Relaxed structures: TiPt2SSe5

In TiPt2SSe5, every Ti atom was replaced by Nb or Sn. Each began in the structure of TiPt2SSe5, and the atoms and the lattice relaxed within its symmetry.

TiPt2SSe5 (Cm), relaxed in r2SCAN+D3(BJ) (VASP):
{"group": "Cm", "cell": {"a": 18.369, "b": 3.629, "c": 5.764, "beta": 91.07}, "sites": [["Pt", "2a", 0.1662, 0.5, 0.997], ["Pt", "2a", 0.4912, 0.5, 0.9985], ["S", "2a", 0.388, 0.5, 0.2635], ["Se", "2a", 0.0522, 0.5, 0.2283], ["Se", "2a", 0.1054, 0, 0.7658], ["Se", "2a", 0.2233, 0, 0.2358], ["Se", "2a", 0.2802, 0.5, 0.7674], ["Se", "2a", 0.4445, 0, 0.7265], ["Ti", "2a", 0.3491, 0, 0.0171]]}

NbPt2SSe5 (Cm), relaxed in rev-vdW-DF2 (VASP):
{"group": "Cm", "cell": {"a": 18.523, "b": 3.618, "c": 5.749, "beta": 90.73}, "sites": [["Nb", "2a", 0.3534, 0, 0.012], ["Pt", "2a", 0.1657, 0.5, 0.9954], ["Pt", "2a", 0.4866, 0.5, 0.0034], ["S", "2a", 0.3872, 0.5, 0.2851], ["Se", "2a", 0.0536, 0.5, 0.2364], ["Se", "2a", 0.1032, 0, 0.7625], ["Se", "2a", 0.2244, 0, 0.2376], ["Se", "2a", 0.28, 0.5, 0.7603], ["Se", "2a", 0.4459, 0, 0.7074]]}

SnPt2SSe5 (Cm), relaxed in r2SCAN+D3(BJ) (VASP):
{"group": "Cm", "cell": {"a": 19.282, "b": 3.729, "c": 5.673, "beta": 90.33}, "sites": [["Pt", "2a", 0.1655, 0.5, 0.0016], ["Pt", "2a", 0.4999, 0.5, 0.9951], ["S", "2a", 0.3961, 0.5, 0.7558], ["Se", "2a", 0.0552, 0.5, 0.7648], ["Se", "2a", 0.1097, 0, 0.2286], ["Se", "2a", 0.2142, 0, 0.7551], ["Se", "2a", 0.2719, 0.5, 0.2615], ["Se", "2a", 0.4526, 0, 0.2438], ["Sn", "2a", 0.3348, 0, 0.9936]]}

SnPt2SSe5 (Cm), relaxed in rev-vdW-DF2 (VASP):
{"group": "Cm", "cell": {"a": 19.58, "b": 3.785, "c": 5.386, "beta": 90.24}, "sites": [["Pt", "2a", 0, 0, 0.0073], ["Pt", "2a", 0.3347, 0, 0.9952], ["S", "2a", 0.1031, 0, 0.26], ["Se", "2a", 0.0469, 0.5, 0.7452], ["Se", "2a", 0.2285, 0, 0.723], ["Se", "2a", 0.2867, 0.5, 0.2558], ["Se", "2a", 0.391, 0.5, 0.7577], ["Se", "2a", 0.4441, 0, 0.2478], ["Sn", "2a", 0.165, 0.5, 0.008]]}

SnPt2SSe5 (Cm), held on the lattice of TiPt2SSe5, relaxed in r2SCAN+D3(BJ) (VASP):
{"group": "Cm", "cell": {"a": 18.368, "b": 3.629, "c": 5.763, "beta": 91.07}, "sites": [["Pt", "2a", 0.1658, 0.5, 0.9978], ["Pt", "2a", 0.4997, 0.5, 0.0046], ["S", "2a", 0.3961, 0.5, 0.251], ["Se", "2a", 0.0563, 0.5, 0.2414], ["Se", "2a", 0.1088, 0, 0.7641], ["Se", "2a", 0.2158, 0, 0.2517], ["Se", "2a", 0.2722, 0.5, 0.7326], ["Se", "2a", 0.4506, 0, 0.7493], ["Sn", "2a", 0.3347, 0, 0.0075]]}

SnPt2SSe5 (Cm), held on the lattice of TiPt2SSe5, relaxed in rev-vdW-DF2 (VASP):
{"group": "Cm", "cell": {"a": 18.437, "b": 3.651, "c": 5.656, "beta": 91.12}, "sites": [["Pt", "2a", 0.1657, 0.5, 0.9954], ["Pt", "2a", 0.4997, 0.5, 0.0059], ["S", "2a", 0.3965, 0.5, 0.2608], ["Se", "2a", 0.0566, 0.5, 0.2492], ["Se", "2a", 0.1084, 0, 0.7552], ["Se", "2a", 0.2149, 0, 0.2585], ["Se", "2a", 0.2724, 0.5, 0.723], ["Se", "2a", 0.451, 0, 0.7425], ["Sn", "2a", 0.3347, 0, 0.0092]]}
